Crystal record: ScRh4 (I4/m)

The starting structure is a calculated one from the Alexandria database (agm003193794).

Method
Structure relaxed by r2SCAN in our DFT code. Also run on that structure: the hybrid HSE06 (our DFT code). Relaxed separately: PBEsol (our DFT code) and the machine-learned potential PET-MAD-S 1.6.

Computing times, on virtual CPUs of a shared AMD EPYC server
Method | k-points | One run
r2SCAN (our DFT code) | 10×10×10 | 45 s on 1 CPU
r2SCAN (GPAW) | 10×10×10 | not given
PBEsol (our DFT code) | 10×10×10 | 30 s on 1 CPU
SCAN+rVV10 (VASP) | 10×10×10 | not given
r2SCAN (our DFT code, second run) | 10×10×10 | 25 s on 1 CPU
HSE06 (our DFT code) | 10×10×10 | 46 s on 8 CPUs
PET-MAD-S 1.6 | n/a | under 1 s on 1 CPU
PBEsol+DMFT (w2dynamics) | 10×10×10 | not given
One run is the wall time to compute the 5-atom cell from scratch, at fixed geometry with those k-points, plus any analysis of its bands, orbitals and charges, which differs between methods. DMFT's k-points and times are for primitive cells, which can have fewer atoms, and one run covers its bands and all the iterations of its loop.

HSE06 tends to make a metal's bands too wide and its moments too large, so a GGA is often nearer to measurement. The density of states is a broadened average over interpolated bands, and can be 20% or more from the value at the Fermi level itself.

Properties
Formation energy (eV/atom): r2SCAN gives −0.451, PBEsol gives −0.409, PET-MAD-S 1.6 gives −0.463
Volume per atom (Å³): r2SCAN gives 14.69, PBEsol gives 14.40, PET-MAD-S 1.6 gives 14.72
Bulk modulus (GPa): PBEsol gives 217, PET-MAD-S 1.6 gives 187
Density of states at E_F (states/eV per atom): r2SCAN gives 0.97, HSE06 gives 0.67, PBEsol gives 1.02
Shear modulus (GPa): PBEsol gives 108, PET-MAD-S 1.6 gives 90
Debye temperature from elasticity (K): PBEsol gives 438, PET-MAD-S 1.6 gives 401
Highest phonon at Γ (cm⁻¹): PBEsol gives 241, PET-MAD-S 1.6 gives 242

It has no band gap in r2SCAN, and the states at the Fermi level are mainly Rh d. It has none in HSE06 either. Dynamical mean-field theory (PBEsol+DMFT in w2dynamics; U = 4.5 eV and J = 0.67 eV on Rh d) describes the paramagnet at 600 K. Such results depend on U and J. The paramagnet is a Fermi liquid. It has a mass enhancement of 1.2 and no large unscreened d moment.

Stability
At 0 K, PBEsol finds no imaginary vibration at the zone centre.

Structure
{"space_group": "I4/m (No. 87)", "abc_angstrom": [6.119, 6.119, 3.922], "angles": [90, 90, 90], "sites": [["Sc", "2a", 0, 0, 0], ["Rh", "8h", 0.1914, 0.4008, 0]]}